Relaxed structures: Sr2MnO3

Biaxial strain was applied to Sr2MnO3 in the (001) plane. Positive strain is tensile. Indices refer to the conventional cell of the ordered crystal (C2/c). The atoms and the rest of the lattice relaxed, so that the only stress is the imposed one.

Sr2MnO3 (C2/c), spin-polarized, not the ground state, relaxed in PBEsol (VASP):
{"group": "C2/c", "cell": {"a": 5.596, "b": 10.991, "c": 11.899, "beta": 93.71}, "sites": [["Mn", "8f", 0.2093, 0.4939, 0.3374], ["O", "4e", 0, 0.0121, 0.75], ["O", "4e", 0, 0.3829, 0.75], ["O", "8f", 0.1775, 0.3197, 0.3708], ["O", "8f", 0.2155, 0.1009, 0.0302], ["Sr", "8f", 0.2263, 0.1055, 0.4249], ["Sr", "8f", 0.2304, 0.2074, 0.8497]]}

Sr2MnO3 (C2/c), -2% biaxial strain in the (001) plane, spin-polarized, not the ground state, relaxed in r2SCAN (VASP):
{"group": "C2/c", "cell": {"a": 5.534, "b": 10.871, "c": 12.238, "beta": 94.33}, "sites": [["Mn", "8f", 0.211, 0.4937, 0.337], ["O", "4e", 0, 0.0128, 0.75], ["O", "4e", 0, 0.3827, 0.75], ["O", "8f", 0.1789, 0.3179, 0.3724], ["O", "8f", 0.2227, 0.1009, 0.0297], ["Sr", "8f", 0.2265, 0.2078, 0.8511], ["Sr", "8f", 0.2326, 0.105, 0.4266]]}

Sr2MnO3 (C2/c), -2% biaxial strain in the (001) plane, spin-polarized, not the ground state, relaxed in PBEsol (VASP):
{"group": "C2/c", "cell": {"a": 5.481, "b": 10.772, "c": 12.127, "beta": 94.19}, "sites": [["Mn", "8f", 0.2091, 0.0062, 0.8368], ["O", "4e", 0, 0.1186, 0.25], ["O", "4e", 0, 0.4885, 0.25], ["O", "8f", 0.182, 0.1814, 0.8722], ["O", "8f", 0.2223, 0.3987, 0.5308], ["Sr", "8f", 0.2276, 0.2933, 0.3508], ["Sr", "8f", 0.2323, 0.3954, 0.9265]]}

Sr2MnO3 (C2/c), -1% biaxial strain in the (001) plane, spin-polarized, not the ground state, relaxed in r2SCAN (VASP):
{"group": "C2/c", "cell": {"a": 5.591, "b": 10.982, "c": 12.118, "beta": 94.06}, "sites": [["Mn", "8f", 0.2111, 0.0065, 0.8374], ["O", "4e", 0, 0.1163, 0.25], ["O", "4e", 0, 0.4871, 0.25], ["O", "8f", 0.177, 0.1818, 0.8715], ["O", "8f", 0.2191, 0.3993, 0.5293], ["Sr", "8f", 0.228, 0.2917, 0.3505], ["Sr", "8f", 0.2293, 0.3946, 0.9257]]}

Sr2MnO3 (C2/c), -1% biaxial strain in the (001) plane, spin-polarized, not the ground state, relaxed in PBEsol (VASP):
{"group": "C2/c", "cell": {"a": 5.538, "b": 10.882, "c": 12.009, "beta": 93.95}, "sites": [["Mn", "8f", 0.2092, 0.0062, 0.8371], ["O", "4e", 0, 0.1178, 0.25], ["O", "4e", 0, 0.4882, 0.25], ["O", "8f", 0.1798, 0.1809, 0.8714], ["O", "8f", 0.219, 0.399, 0.5304], ["Sr", "8f", 0.229, 0.2928, 0.3502], ["Sr", "8f", 0.2294, 0.395, 0.9257]]}

Sr2MnO3 (C2/c), +1% biaxial strain in the (001) plane, spin-polarized, not the ground state, relaxed in r2SCAN (VASP):
{"group": "C2/c", "cell": {"a": 5.705, "b": 11.204, "c": 11.906, "beta": 93.56}, "sites": [["Mn", "8f", 0.2114, 0.4941, 0.3378], ["O", "4e", 0, 0.0127, 0.75], ["O", "4e", 0, 0.3849, 0.75], ["O", "8f", 0.1732, 0.3198, 0.3704], ["O", "8f", 0.2124, 0.1007, 0.0288], ["Sr", "8f", 0.2228, 0.1065, 0.4244], ["Sr", "8f", 0.2309, 0.2086, 0.8495]]}

Sr2MnO3 (C2/c), +1% biaxial strain in the (001) plane, spin-polarized, not the ground state, relaxed in PBEsol (VASP):
{"group": "C2/c", "cell": {"a": 5.651, "b": 11.101, "c": 11.801, "beta": 93.48}, "sites": [["Mn", "8f", 0.2093, 0.0058, 0.8376], ["O", "4e", 0, 0.1167, 0.25], ["O", "4e", 0, 0.4875, 0.25], ["O", "8f", 0.1751, 0.1794, 0.8705], ["O", "8f", 0.2121, 0.3992, 0.5301], ["Sr", "8f", 0.2229, 0.394, 0.9243], ["Sr", "8f", 0.2316, 0.2925, 0.3493]]}

Sr2MnO3 (C2/c), +2% biaxial strain in the (001) plane, spin-polarized, not the ground state, relaxed in r2SCAN (VASP):
{"group": "C2/c", "cell": {"a": 5.762, "b": 11.314, "c": 11.812, "beta": 93.32}, "sites": [["Mn", "8f", 0.2118, 0.0054, 0.8381], ["O", "4e", 0, 0.1145, 0.25], ["O", "4e", 0, 0.4875, 0.25], ["O", "8f", 0.1714, 0.1793, 0.8701], ["O", "8f", 0.209, 0.3992, 0.5286], ["Sr", "8f", 0.2197, 0.3929, 0.9238], ["Sr", "8f", 0.2323, 0.2915, 0.3491]]}

Sr2MnO3 (C2/c), +2% biaxial strain in the (001) plane, spin-polarized, not the ground state, relaxed in PBEsol (VASP):
{"group": "C2/c", "cell": {"a": 5.708, "b": 11.211, "c": 11.703, "beta": 93.27}, "sites": [["Mn", "8f", 0.2096, 0.4947, 0.3378], ["O", "4e", 0, 0.0126, 0.75], ["O", "4e", 0, 0.3838, 0.75], ["O", "8f", 0.173, 0.3216, 0.3702], ["O", "8f", 0.2091, 0.1008, 0.03], ["Sr", "8f", 0.2202, 0.1065, 0.4237], ["Sr", "8f", 0.2332, 0.2074, 0.8489]]}

Sr2MnO3 (C2/c), +2% biaxial strain in the (001) plane, other dimensions held, spin-polarized, not the ground state, relaxed in r2SCAN (VASP):
{"group": "C2/c", "cell": {"a": 5.762, "b": 11.314, "c": 12.008, "beta": 93.87}, "sites": [["Mn", "8f", 0.2132, 0.0052, 0.8376], ["O", "4e", 0, 0.1146, 0.25], ["O", "4e", 0, 0.4861, 0.25], ["O", "8f", 0.1709, 0.1789, 0.8711], ["O", "8f", 0.2097, 0.3992, 0.5293], ["Sr", "8f", 0.2214, 0.393, 0.9246], ["Sr", "8f", 0.2319, 0.2919, 0.3501]]}

Sr2MnO3 (C2/c), +2% biaxial strain in the (001) plane, other dimensions held, spin-polarized, not the ground state, relaxed in PBEsol (VASP):
{"group": "C2/c", "cell": {"a": 5.708, "b": 11.211, "c": 11.9, "beta": 93.8}, "sites": [["Mn", "8f", 0.2113, 0.0053, 0.8374], ["O", "4e", 0, 0.1159, 0.25], ["O", "4e", 0, 0.4861, 0.25], ["O", "8f", 0.173, 0.1782, 0.871], ["O", "8f", 0.2099, 0.3992, 0.5306], ["Sr", "8f", 0.2219, 0.3936, 0.9245], ["Sr", "8f", 0.2328, 0.2929, 0.3499]]}
